Relaxed structures: CaMg2I6

Sheets with different numbers of layers were taken from layered CaMg2I6, stacked as in the bulk. Each sheet stands free in vacuum, and its atoms and in-plane lattice relaxed.

A sheet of CaMg2I6 (C2/m), 1 layer, relaxed in PBE+D3(BJ) (GPAW):
9
Lattice="4.2184 0 0 -2.1092 11.0487 0 0 0 16.5294" pbc="T T F"
I 0 1.391 6.477
I 2.109 4.92 6.607
I 0 8.456 6.551
Ca 2.109 0 8.265
Mg 0 3.73 8.263
Mg 2.109 7.319 8.266
I 0 6.129 9.922
I 2.109 2.593 9.979
I 2.109 9.658 10.052

A sheet of CaMg2I6 (C2/m), 2 layers, relaxed in PBE+D3(BJ) (GPAW):
18
Lattice="4.2161 0 0 -2.1081 11.0388 0 0 0 23.3917" pbc="T T F"
I 0 1.393 6.469
I 0 8.45 6.527
I 2.108 4.91 6.598
Mg 2.108 7.313 8.241
Ca 2.108 -0.001 8.251
Mg 0 3.727 8.26
I 0 6.131 9.901
I 2.108 2.586 9.973
I 2.108 9.644 10.023
I 0 1.079 13.418
I 2.108 5.06 13.368
I 0 8.573 13.491
Ca 0 3.666 15.141
Mg 0 10.977 15.132
Mg 2.108 7.39 15.15
I 2.108 9.794 16.794
I 2.108 2.272 16.923
I 0 6.254 16.865
